Crystal record: LaNi4Ag (F-43m)

LaNi4Ag was modelled from LaPt4Ag (F-43m) by replacing Pt by Ni.

Method
Our DFT code relaxed the cell in r2SCAN, with our DFT code's soft PAW datasets, plane waves to 500 eV, Gaussian smearing of 0.1 eV. A copy was also relaxed with the hybrid HSE06 (our DFT code) and PBEsol (our DFT code).

Computing times, on virtual CPUs of a shared AMD EPYC server
Method | k-points | One run
r2SCAN (our DFT code) | 8×8×8 | 33 s on 1 CPU
PBEsol (our DFT code) | 8×8×8 | 21 s on 1 CPU
SCAN (GPAW) | 8×8×8 | not given
OFR2 (VASP) | 8×8×8 | not given
HSE06 (our DFT code) | 7×7×7 | 46 s on 4 CPUs
RPA@r2SCAN (VASP) | n/a | not given
PBEsol+DMFT (w2dynamics) | 14×14×14 | not given
One run is the wall time to compute the 6-atom cell from scratch, at fixed geometry with those k-points, plus any analysis of its bands, orbitals and charges, which differs between methods. The RPA's time for a cell covers about twenty starts of its program, on the primitive cell and several k-meshes, which count as one run. DMFT's k-points and times are for primitive cells, which can have fewer atoms, and one run covers its bands and all the iterations of its loop.

The properties listed below are for a state with no moment on Ni. HSE06 tends to make a metal's bands too wide and its moments too large, so a GGA is often nearer to measurement. The density of states is a broadened average over interpolated bands, and can be 20% or more from the value at the Fermi level itself.

Structure
data_LaNi4Ag
_symmetry_space_group_name_H-M 'F-43m'
_symmetry_Int_Tables_number 216
_cell_length_a 7.069
_cell_length_b 7.069
_cell_length_c 7.069
_cell_angle_alpha 90
_cell_angle_beta 90
_cell_angle_gamma 90
loop_
_atom_site_label
_atom_site_fract_x
_atom_site_fract_y
_atom_site_fract_z
Ag1 0.25 0.25 0.25
La1 0 0 0
Ni1 0.1237 0.1237 0.6237

Properties
Property | Method and value
Formation energy (eV/atom) | r2SCAN gives −0.131, HSE06 gives −0.118, PBEsol gives −0.186
Volume per atom (Å³) | r2SCAN gives 14.72, HSE06 gives 14.84, PBEsol gives 14.36
Bulk modulus (GPa) | r2SCAN gives 133, HSE06 gives 126, PBEsol gives 141
Density of states at E_F (states/eV per atom) | r2SCAN gives 1.05, HSE06 gives 0.54, PBEsol gives 1.07
Shear modulus (GPa) | r2SCAN gives 49, HSE06 gives 50, PBEsol gives 53
Debye temperature from elasticity (K) | r2SCAN gives 318, HSE06 gives 321, PBEsol gives 328

It has no band gap in r2SCAN, and the states at the Fermi level are mainly Ni d. It has none in HSE06 either. Dynamical mean-field theory (PBEsol+DMFT in w2dynamics; U = 8.5 eV and J = 0.93 eV on Ni d; no 4f states) describes the paramagnet at 600 K. Such results depend on U and J. The paramagnet is a Fermi liquid. It has a mass enhancement of 1.9 and no large unscreened d moment.

Stability
At 0 K, PBEsol finds no imaginary vibration at the zone centre. The RPA's numerical error is about 5 meV per atom in a crystal with a clear gap and 15 in one without, or at times three times that, so it doesn't resolve smaller differences. Its formation energies count from magnetic elements whose own energies can be 0.1 to 0.2 eV per atom off. In RPA@r2SCAN (VASP), at the r2SCAN geometry, this crystal's formation energy from the elements is −0.159 eV/atom.